Relaxed structures: SrPbF4

Films of SrPbF4 with (11-20) faces were cut to different thicknesses. Each has the bulk's composition, and bare surfaces. Indices refer to the conventional cell of the ordered crystal (R-3m). On the cubic axes of the simpler crystal in which Sr and Pb aren't told apart, (11-20) is of the type {110}. The in-plane lattice was held at the bulk's, and all atoms relaxed.

SrPbF4 (R-3m), relaxed in PBEsol (VASP):
{"group": "R-3m", "cell": {"a": 4.126, "c": 20.171}, "sites": [["F", "6c", 0, 0, 0.1235], ["F", "6c", 0, 0, 0.3734], ["Pb", "3b", 0, 0, 0.5], ["Sr", "3a", 0, 0, 0]]}

The (11-20) surface of SrPbF4 (R-3m), 4.1 Å film, relaxed in PBEsol (VASP):
12
Lattice="7.1332 0.0001 0 -2.3871 6.7366 0 0 0 15.0632" pbc="T T F"
F 5.877 1.009 6.415
F -1.131 5.728 6.415
Pb 3.567 0 6.595
F 3.607 2.586 6.717
F 1.139 4.151 6.717
Sr -1.194 3.368 6.909
Sr 0 0 8.154
F 2.333 0.782 8.346
F 2.413 5.954 8.346
Pb 2.373 3.368 8.469
F 0.062 2.36 8.649
F 4.684 4.377 8.649

The (11-20) surface of SrPbF4 (R-3m), 6.2 Å film, relaxed in PBEsol (VASP):
18
Lattice="7.1332 0.0001 0 -2.3871 6.7366 0 0 0 17.1265" pbc="T T F"
Pb 3.567 0 6.572
F 5.881 0.909 6.613
F 3.646 2.487 6.586
F 1.1 4.25 6.586
F -1.135 5.828 6.613
Sr -1.194 3.368 6.654
Sr 0 0 8.563
F 2.454 0.75 8.563
F -0.014 2.5 8.563
Pb 2.373 3.368 8.563
F 4.76 4.237 8.563
F 2.292 5.986 8.563
F 5.881 0.909 10.514
F 3.646 2.487 10.54
Sr -1.194 3.368 10.472
F 1.1 4.25 10.54
F -1.135 5.828 10.514
Pb 3.567 0 10.554

The (11-20) surface of SrPbF4 (R-3m), 8.3 Å film, relaxed in PBEsol (VASP):
24
Lattice="7.1332 0.0001 0 -2.3871 6.7366 0 0 0 19.1897" pbc="T T F"
F 3.64 2.556 6.544
F 1.106 4.181 6.544
Pb 3.567 0 6.564
F 5.887 0.954 6.574
F -1.141 5.783 6.574
Sr -1.194 3.368 6.736
Sr 0 0 8.443
F 2.4 0.821 8.404
Pb 2.373 3.368 8.388
F 2.346 5.916 8.404
F -0.009 2.525 8.653
F 4.755 4.212 8.653
F 5.949 0.844 10.537
F -1.203 5.893 10.537
Sr -1.194 3.368 10.747
Pb 3.567 0 10.801
F 3.54 2.548 10.785
F 1.206 4.189 10.785
Sr 0 0 12.454
F 2.3 0.813 12.646
F 0.053 2.414 12.616
Pb 2.373 3.368 12.625
F 4.694 4.322 12.616
F 2.446 5.924 12.646
